Relaxed structures: GeScSb3S7

A uniaxial stress strained GeScSb3S7 along [0001]. Positive strain is tensile. The atoms and the rest of the lattice relaxed, so that the only stress is the imposed one.

GeScSb3S7 (P3m1), -1% uniaxial strain along [0001], relaxed in rVV10 (VASP):
{"group": "P3m1", "cell": {"a": 3.914, "c": 21.345}, "sites": [["Ge", "1a", 0, 0, 0.4985], ["S", "1a", 0, 0, 0.0099], ["S", "1a", 0, 0, 0.2695], ["S", "1a", 0, 0, 0.7289], ["S", "1b", "1/3", "2/3", 0.5735], ["S", "1b", "1/3", "2/3", 0.8517], ["S", "1c", "2/3", "1/3", 0.1396], ["S", "1c", "2/3", "1/3", 0.4265], ["Sb", "1b", "1/3", "2/3", 0.3371], ["Sb", "1c", "2/3", "1/3", 0.6599], ["Sb", "1c", "2/3", "1/3", 0.919], ["Sc", "1b", "1/3", "2/3", 0.0858]]}

GeScSb3S7 (P3m1), -2% uniaxial strain along [0001], relaxed in rVV10 (VASP):
{"group": "P3m1", "cell": {"a": 3.921, "c": 21.129}, "sites": [["Ge", "1a", 0, 0, 0.4985], ["S", "1a", 0, 0, 0.0099], ["S", "1a", 0, 0, 0.2686], ["S", "1a", 0, 0, 0.73], ["S", "1b", "1/3", "2/3", 0.5739], ["S", "1b", "1/3", "2/3", 0.8509], ["S", "1c", "2/3", "1/3", 0.1401], ["S", "1c", "2/3", "1/3", 0.4264], ["Sb", "1b", "1/3", "2/3", 0.3365], ["Sb", "1c", "2/3", "1/3", 0.6606], ["Sb", "1c", "2/3", "1/3", 0.9185], ["Sc", "1b", "1/3", "2/3", 0.0861]]}

GeScSb3S7 (P3m1), -3% uniaxial strain along [0001], relaxed in rVV10 (VASP):
{"group": "P3m1", "cell": {"a": 3.93, "c": 20.913}, "sites": [["Ge", "1a", 0, 0, 0.4985], ["S", "1a", 0, 0, 0.01], ["S", "1a", 0, 0, 0.2677], ["S", "1a", 0, 0, 0.731], ["S", "1b", "1/3", "2/3", 0.5743], ["S", "1b", "1/3", "2/3", 0.8501], ["S", "1c", "2/3", "1/3", 0.1405], ["S", "1c", "2/3", "1/3", 0.4262], ["Sb", "1b", "1/3", "2/3", 0.3359], ["Sb", "1c", "2/3", "1/3", 0.6613], ["Sb", "1c", "2/3", "1/3", 0.9181], ["Sc", "1b", "1/3", "2/3", 0.0864]]}

GeScSb3S7 (P3m1), -3% uniaxial strain along [0001], other dimensions held, relaxed in rVV10 (VASP):
{"group": "P3m1", "cell": {"a": 3.907, "c": 20.913}, "sites": [["Ge", "1a", 0, 0, 0.4985], ["S", "1a", 0, 0, 0.01], ["S", "1a", 0, 0, 0.2671], ["S", "1a", 0, 0, 0.7317], ["S", "1b", "1/3", "2/3", 0.5744], ["S", "1b", "1/3", "2/3", 0.8496], ["S", "1c", "2/3", "1/3", 0.1412], ["S", "1c", "2/3", "1/3", 0.4261], ["Sb", "1b", "1/3", "2/3", 0.3357], ["Sb", "1c", "2/3", "1/3", 0.6615], ["Sb", "1c", "2/3", "1/3", 0.9179], ["Sc", "1b", "1/3", "2/3", 0.0864]]}
